La3Ni3P7 (Amm2)

The starting structure is that of La3Ni3Si7 (Amm2), with Si replaced by P.

Method
VASP relaxed the atoms and the lattice in PBE, with PBE PAW potentials (P, Ni_pv, La), a 520 eV cutoff, Gaussian smearing of 0.1 eV and 6×6×6 k-points along the computed cell's own vectors. The spins are collinear and spin–orbit coupling is left out, so no moment has an orbital part. An atom's moment is the part within a sphere round it, so the atoms' moments needn't add up to the cell's.

Computing times, on virtual CPUs of a shared Intel Xeon server
Method | k-points | Work | Runs | Total CPU time
PBE (VASP) | 6×6×6 | 1 cell of 13 atoms, relaxed | 7 | 9.1 h
A total includes any relaxation, mostly from another method's geometry, and further runs for band edges, spin states, other properties or references, whose cells and meshes can differ.

The PBE formation energy is against the pure elements, each relaxed by the same method, and has no fitted corrections. In a test on known compounds, such values lay typically 0.05 eV per atom from measured enthalpies, and over 0.18 in one case of ten. It doesn't show whether the crystal is stable against other compounds.

Structure
The crystal is orthorhombic, Amm2 (No. 38), with a = 4.317 Å, b = 4.375 Å, c = 23.778 Å. These and the sites are of the conventional cell, and the computed one has 13 atoms.

Element | Site | Position | Spin moment in PBE (μB)
P | 2a | 0, 0, 0.5911 | 0.00
P | 2a | 0, 0, 0.4101 | 0.00
P | 2a | 0, 0, 0.7726 | 0.00
P | 2a | 0, 0, 0.2268 | 0.00
P | 2b | 1/2, 0, 0.9094 | 0.00
P | 2b | 1/2, 0, 0.0916 | 0.00
P | 2b | 1/2, 0, 0.5500 | 0.00
Ni | 2a | 0, 0, 0.8689 | 0.00
Ni | 2a | 0, 0, 0.1271 | 0.00
Ni | 2b | 1/2, 0, 0.4521 | 0.00
La | 2a | 0, 0, 0.9973 | 0.00
La | 2b | 1/2, 0, 0.6837 | 0.00
La | 2b | 1/2, 0, 0.3194 | 0.00

Results
Property | Method and value
Net spin moment of the 13-atom cell | PBE gives 0.00 μB
Formation energy | PBE gives −0.909 eV/atom
Volume | PBE gives 17.27 Å³ per atom

In PBE the state given has no atom with a moment of 0.1 μB or more, and no gap or one of under 0.1 eV. Its spins started with sizes of 1.5 μB on Ni. The crystal was first relaxed from a start with parallel spins, and two other patterns of signs were then tried at that geometry. Both ended with much the same moments as the first. An order that wasn't tried may lie lower. The relaxation kept the symmetry of the atoms and their starting spins. Any distortions of under 0.02 Å were then averaged out.